Monoclinic Sr4ZnCdP2As2 from first principles

Sr4ZnCdP2As2 was built from Sr2ZnPAs (P21/m) by replacing 50% of the Zn by Cd in an ordered pattern.

Method
We optimised the atoms and lattice with plane-wave HSE06 in our DFT code, keeping the symmetry. For comparison we relaxed it with r2SCAN (our DFT code) and the machine-learned potential MACE-MPA-0.

Computing times, on virtual CPUs of a shared AMD EPYC server
Method | k-points | One run
HSE06 (our DFT code) | 3×5×3 | 2 min on 2 CPUs
r2SCAN (our DFT code) | 4×6×3 | 2 min on 1 CPU
r2SCAN+D3(BJ) (our DFT code) | 4×6×3 | 48 s on 1 CPU
TASK (GPAW) | 4×6×3 | not given
M05 (VASP) | 2×3×2 | not given
MACE-MPA-0 | n/a | under 1 s on 1 CPU
One run is the wall time to compute the 10-atom cell from scratch, at fixed geometry with those k-points, plus any analysis of its bands, orbitals and charges, which differs between methods. Semilocal runs correct the energies, forces and stresses of HSE06 (our DFT code) for a coarse k-mesh, and a single run's time leaves them out.

The formation energy's elemental references include orthorhombic P.

Properties
Band gap (eV): HSE06 gives 0.99, r2SCAN gives 0.77
Formation energy (eV/atom): HSE06 gives −0.983, r2SCAN gives −1.052, MACE-MPA-0 gives −0.884
Volume per atom (Å³): HSE06 gives 29.12, r2SCAN gives 28.94, MACE-MPA-0 gives 29.62
Bulk modulus (GPa): MACE-MPA-0 gives 34

In HSE06 the gap is direct. M05 typically makes a semiconductor's gap 0.8 eV too wide. The hybrid M05 in the program VASP disagrees on the band gap, giving 1.98 eV. TASK in the program GPAW disagrees on the band gap, giving 1.59 eV.

Stability
At 0 K, HSE06 finds no imaginary vibration at the zone centre.

Structure
data_Sr4ZnCdP2As2
_symmetry_space_group_name_H-M 'Pm'
_symmetry_Int_Tables_number 6
_cell_length_a 7.724
_cell_length_b 4.265
_cell_length_c 9.216
_cell_angle_alpha 90
_cell_angle_beta 106.46
_cell_angle_gamma 90
loop_
_atom_site_label
_atom_site_fract_x
_atom_site_fract_y
_atom_site_fract_z
P1 0.8228 0.5 0.8267
P2 0.1955 0 0.1804
Cd1 0.4928 0.5 0.7288
Zn1 0.5053 0 0.2668
As1 0.6969 0.5 0.305
As2 0.2746 0 0.6861
Sr1 0.1701 0.5 0.3972
Sr2 0.8282 0 0.6013
Sr3 0.2159 0.5 0.9569
Sr4 0.798 0 0.0509